Relaxed structures: Sn4S5Se2Te

Superlattices of Sn4S5Se2Te and Zr4S5Se2Te were built with (0001) interfaces. Each has n planes of Sn and then n of Zr, and n was varied. Indices refer to the conventional cell of the ordered crystal (P3m1). Each stands free: its atoms and lattice relaxed, so the two kinds of layer share one in-plane lattice. The two pure crystals are given unstrained, in the same structure.

Zr2Sn2S5Se2Te (P3m1), 2 + 2 superlattice, relaxed in rev-vdW-DF2 (VASP):
{"group": "P3m1", "cell": {"a": 3.739, "c": 24.384}, "sites": [["S", "1a", 0, 0, 0.2548], ["S", "1a", 0, 0, 0.5022], ["S", "1a", 0, 0, 0.7467], ["S", "1b", "1/3", "2/3", 0.8675], ["S", "1c", "2/3", "1/3", 0.1332], ["Se", "1b", "1/3", "2/3", 0.3787], ["Se", "1c", "2/3", "1/3", 0.6261], ["Sn", "1b", "1/3", "2/3", 0.0732], ["Sn", "1c", "2/3", "1/3", 0.8066], ["Te", "1a", 0, 0, 0.99], ["Zr", "1b", "1/3", "2/3", 0.5591], ["Zr", "1c", "2/3", "1/3", 0.3118]]}

Zr2Sn2S5Se2Te (P3m1), 4 + 4 superlattice, relaxed in r2SCAN+D3(BJ) (VASP):
{"group": "P3m1", "cell": {"a": 3.744, "c": 48.984}, "sites": [["S", "1a", 0, 0, 0.1277], ["S", "1a", 0, 0, 0.2515], ["S", "1a", 0, 0, 0.3752], ["S", "1a", 0, 0, 0.6256], ["S", "1a", 0, 0, 0.7499], ["S", "1a", 0, 0, 0.8745], ["S", "1b", "1/3", "2/3", 0.4327], ["S", "1b", "1/3", "2/3", 0.9332], ["S", "1c", "2/3", "1/3", 0.0661], ["S", "1c", "2/3", "1/3", 0.5649], ["Se", "1b", "1/3", "2/3", 0.1887], ["Se", "1b", "1/3", "2/3", 0.6876], ["Se", "1c", "2/3", "1/3", 0.3125], ["Se", "1c", "2/3", "1/3", 0.8119], ["Sn", "1b", "1/3", "2/3", 0.0367], ["Sn", "1b", "1/3", "2/3", 0.7794], ["Sn", "1c", "2/3", "1/3", 0.6551], ["Sn", "1c", "2/3", "1/3", 0.9037], ["Te", "1a", 0, 0, 0.4984], ["Te", "1a", 0, 0, 0.9978], ["Zr", "1b", "1/3", "2/3", 0.2796], ["Zr", "1b", "1/3", "2/3", 0.538], ["Zr", "1c", "2/3", "1/3", 0.1558], ["Zr", "1c", "2/3", "1/3", 0.4038]]}

Zr2Sn2S5Se2Te (P3m1), 4 + 4 superlattice, relaxed in rev-vdW-DF2 (VASP):
{"group": "P3m1", "cell": {"a": 3.742, "c": 48.768}, "sites": [["S", "1a", 0, 0, 0.1275], ["S", "1a", 0, 0, 0.2514], ["S", "1a", 0, 0, 0.3749], ["S", "1a", 0, 0, 0.6246], ["S", "1a", 0, 0, 0.7491], ["S", "1a", 0, 0, 0.8737], ["S", "1b", "1/3", "2/3", 0.4333], ["S", "1b", "1/3", "2/3", 0.9342], ["S", "1c", "2/3", "1/3", 0.0668], ["S", "1c", "2/3", "1/3", 0.5652], ["Se", "1b", "1/3", "2/3", 0.1895], ["Se", "1b", "1/3", "2/3", 0.6884], ["Se", "1c", "2/3", "1/3", 0.3132], ["Se", "1c", "2/3", "1/3", 0.8128], ["Sn", "1b", "1/3", "2/3", 0.0368], ["Sn", "1b", "1/3", "2/3", 0.7795], ["Sn", "1c", "2/3", "1/3", 0.655], ["Sn", "1c", "2/3", "1/3", 0.9037], ["Te", "1a", 0, 0, 0.4976], ["Te", "1a", 0, 0, 0.9953], ["Zr", "1b", "1/3", "2/3", 0.2798], ["Zr", "1b", "1/3", "2/3", 0.538], ["Zr", "1c", "2/3", "1/3", 0.156], ["Zr", "1c", "2/3", "1/3", 0.4039]]}

Zr4S5Se2Te (P3m1), relaxed in r2SCAN+D3(BJ) (VASP):
{"group": "P3m1", "cell": {"a": 3.736, "c": 24.463}, "sites": [["S", "1a", 0, 0, 0.2536], ["S", "1a", 0, 0, 0.5018], ["S", "1a", 0, 0, 0.7498], ["S", "1b", "1/3", "2/3", 0.1304], ["S", "1c", "2/3", "1/3", 0.8653], ["Se", "1b", "1/3", "2/3", 0.6242], ["Se", "1c", "2/3", "1/3", 0.3761], ["Te", "1a", 0, 0, 0.9968], ["Zr", "1b", "1/3", "2/3", 0.3102], ["Zr", "1b", "1/3", "2/3", 0.8073], ["Zr", "1c", "2/3", "1/3", 0.0761], ["Zr", "1c", "2/3", "1/3", 0.5583]]}

Zr4S5Se2Te (P3m1), relaxed in rev-vdW-DF2 (VASP):
{"group": "P3m1", "cell": {"a": 3.713, "c": 24.433}, "sites": [["S", "1a", 0, 0, 0.2526], ["S", "1a", 0, 0, 0.5009], ["S", "1a", 0, 0, 0.7489], ["S", "1b", "1/3", "2/3", 0.1313], ["S", "1c", "2/3", "1/3", 0.8665], ["Se", "1b", "1/3", "2/3", 0.6256], ["Se", "1c", "2/3", "1/3", 0.3773], ["Te", "1a", 0, 0, 0.995], ["Zr", "1b", "1/3", "2/3", 0.3101], ["Zr", "1b", "1/3", "2/3", 0.8074], ["Zr", "1c", "2/3", "1/3", 0.076], ["Zr", "1c", "2/3", "1/3", 0.5583]]}
